Relaxed structures: Co4GaAlSn2

In Co4GaAlSn2, every Co atom was replaced by Fe, Ni or Rh. Each began in the structure of Co4GaAlSn2, and the atoms and the lattice relaxed within its symmetry.

Co4GaAlSn2 (Pmmm), spin-polarized, relaxed in PBEsol:
{"group": "Pmmm", "cell": {"a": 3.014, "b": 4.18, "c": 8.362}, "sites": [["Al", "1h", 0.5, 0.5, 0.5], ["Co", "1a", 0, 0, 0], ["Co", "1c", 0, 0, 0.5], ["Co", "2r", 0, 0.5, 0.2488], ["Ga", "1f", 0.5, 0.5, 0], ["Sn", "2s", 0.5, 0, 0.2515]]}

Co4GaAlSn2 (Pmmm), spin-polarized, relaxed in HSE12s (doubtful):
{"group": "Pmmm", "cell": {"a": 3.363, "b": 4.463, "c": 9.014}, "sites": [["Al", "1h", 0.5, 0.5, 0.5], ["Co", "1a", 0, 0, 0], ["Co", "1c", 0, 0, 0.5], ["Co", "2r", 0, 0.5, 0.2642], ["Ga", "1f", 0.5, 0.5, 0], ["Sn", "2s", 0.5, 0, 0.2534]]}

Co4GaAlSn2 (Pmmm), spin-polarized, relaxed in HSE06 (doubtful):
{"group": "Pmmm", "cell": {"a": 3.042, "b": 4.205, "c": 8.421}, "sites": [["Al", "1h", 0.5, 0.5, 0.5], ["Co", "1a", 0, 0, 0], ["Co", "1c", 0, 0, 0.5], ["Co", "2r", 0, 0.5, 0.2509], ["Ga", "1f", 0.5, 0.5, 0], ["Sn", "2s", 0.5, 0, 0.2521]]}

Ni4GaAlSn2 (Pmmm), unstable to distortion according to a learned potential, relaxed in r2SCAN:
{"group": "Pmmm", "cell": {"a": 3.122, "b": 4.18, "c": 8.385}, "sites": [["Al", "1h", 0.5, 0.5, 0.5], ["Ga", "1f", 0.5, 0.5, 0], ["Ni", "1a", 0, 0, 0], ["Ni", "1c", 0, 0, 0.5], ["Ni", "2r", 0, 0.5, 0.2526], ["Sn", "2s", 0.5, 0, 0.2515]]}

Ni4GaAlSn2 (Pmmm), unstable to distortion according to a learned potential, relaxed in HSE06:
{"group": "Pmmm", "cell": {"a": 3.082, "b": 4.205, "c": 8.416}, "sites": [["Al", "1h", 0.5, 0.5, 0.5], ["Ga", "1f", 0.5, 0.5, 0], ["Ni", "1a", 0, 0, 0], ["Ni", "1c", 0, 0, 0.5], ["Ni", "2r", 0, 0.5, 0.2535], ["Sn", "2s", 0.5, 0, 0.2514]]}

Rh4GaAlSn2 (Pmmm), relaxed in r2SCAN:
{"group": "Pmmm", "cell": {"a": 3.429, "b": 4.201, "c": 8.45}, "sites": [["Al", "1h", 0.5, 0.5, 0.5], ["Ga", "1f", 0.5, 0.5, 0], ["Rh", "1a", 0, 0, 0], ["Rh", "1c", 0, 0, 0.5], ["Rh", "2r", 0, 0.5, 0.2533], ["Sn", "2s", 0.5, 0, 0.2513]]}

Rh4GaAlSn2 (Pmmm), relaxed in HSE12s:
{"group": "Pmmm", "cell": {"a": 3.431, "b": 4.176, "c": 8.345}, "sites": [["Al", "1h", 0.5, 0.5, 0.5], ["Ga", "1f", 0.5, 0.5, 0], ["Rh", "1a", 0, 0, 0], ["Rh", "1c", 0, 0, 0.5], ["Rh", "2r", 0, 0.5, 0.2538], ["Sn", "2s", 0.5, 0, 0.2512]]}

Rh4GaAlSn2 (Pmmm), relaxed in HSE06:
{"group": "Pmmm", "cell": {"a": 3.432, "b": 4.194, "c": 8.385}, "sites": [["Al", "1h", 0.5, 0.5, 0.5], ["Ga", "1f", 0.5, 0.5, 0], ["Rh", "1a", 0, 0, 0], ["Rh", "1c", 0, 0, 0.5], ["Rh", "2r", 0, 0.5, 0.254], ["Sn", "2s", 0.5, 0, 0.2512]]}

Rh4GaAlSn2 (Pmmm), held on the lattice of Co4GaAlSn2, relaxed in PBEsol:
{"group": "Pmmm", "cell": {"a": 3.014, "b": 4.18, "c": 8.362}, "sites": [["Al", "1h", 0.5, 0.5, 0.5], ["Ga", "1f", 0.5, 0.5, 0], ["Rh", "1a", 0, 0, 0], ["Rh", "1c", 0, 0, 0.5], ["Rh", "2r", 0, 0.5, 0.2563], ["Sn", "2s", 0.5, 0, 0.2498]]}

Rh4GaAlSn2 (Pmmm), held on the lattice of Co4GaAlSn2, relaxed in r2SCAN:
{"group": "Pmmm", "cell": {"a": 3.026, "b": 4.202, "c": 8.404}, "sites": [["Al", "1h", 0.5, 0.5, 0.5], ["Ga", "1f", 0.5, 0.5, 0], ["Rh", "1a", 0, 0, 0], ["Rh", "1c", 0, 0, 0.5], ["Rh", "2r", 0, 0.5, 0.2565], ["Sn", "2s", 0.5, 0, 0.2499]]}

Rh4GaAlSn2 (Pmmm), held on the lattice of Co4GaAlSn2, relaxed in HSE06:
{"group": "Pmmm", "cell": {"a": 3.041, "b": 4.205, "c": 8.422}, "sites": [["Al", "1h", 0.5, 0.5, 0.5], ["Ga", "1f", 0.5, 0.5, 0], ["Rh", "1a", 0, 0, 0], ["Rh", "1c", 0, 0, 0.5], ["Rh", "2r", 0, 0.5, 0.2597], ["Sn", "2s", 0.5, 0, 0.2494]]}
